Relaxed structures: BaAsBr

Films of BaAsBr with (010) faces were cut to different thicknesses. Each has the bulk's composition, and bare surfaces. Indices refer to the conventional cell of the ordered crystal (Cc). The in-plane lattice was held at the bulk's, and all atoms relaxed.

The (010) surface of BaAsBr (Cc), 4.9 Å film, relaxed in PBEsol (GPAW) (doubtful: the cells may differ in a second way, such as a distortion that only some of them made, so their differences needn't come from the stated change):
12
Lattice="9.6477 -0.0043 0 -4.8235 8.3734 0 0 0 16.7021" pbc="T T F"
Br 6.752 2.84 6.36
Br 1.059 1.733 7.074
As 0.87 6.024 7.056
As -3.607 6.399 7.394
Ba 7.858 0.018 7.525
Ba 3.951 3.906 7.974
Ba -0.873 3.908 8.728
Ba 3.034 0.021 9.177
As 1.217 6.397 9.308
Br 5.883 1.731 9.628
As 5.694 6.022 9.646
Br 1.929 2.842 10.342

The (010) surface of BaAsBr (Cc), 9.8 Å film, relaxed in PBEsol (GPAW) (doubtful: the cells may differ in a second way, such as a distortion that only some of them made, so their differences needn't come from the stated change):
24
Lattice="9.6477 -0.0043 0 -4.8235 8.3734 0 0 0 21.6244" pbc="T T F"
Br 7.318 3.338 6.168
Ba 7.137 0.145 6.595
As 3.002 5.425 6.823
As 4.848 6.663 7.32
Br 3.995 0.919 7.381
Ba 0.081 4.354 7.988
Ba 5.143 3.743 8.71
Br -0.552 1.14 8.94
As 0.406 7.46 8.927
Ba 2.322 0.091 10.123
As -1.713 3.07 10.361
Br 1.781 5.493 10.48
Br -3.043 5.495 11.145
As 3.111 3.068 11.263
Ba 7.146 0.089 11.502
Br 4.272 1.138 12.685
As 5.23 7.458 12.697
Ba 0.32 3.745 12.915
Ba 4.905 4.352 13.637
Br 8.819 0.917 14.244
As 0.024 6.665 14.305
As -1.822 5.427 14.801
Ba 2.313 0.147 15.03
Br 2.494 3.34 15.456
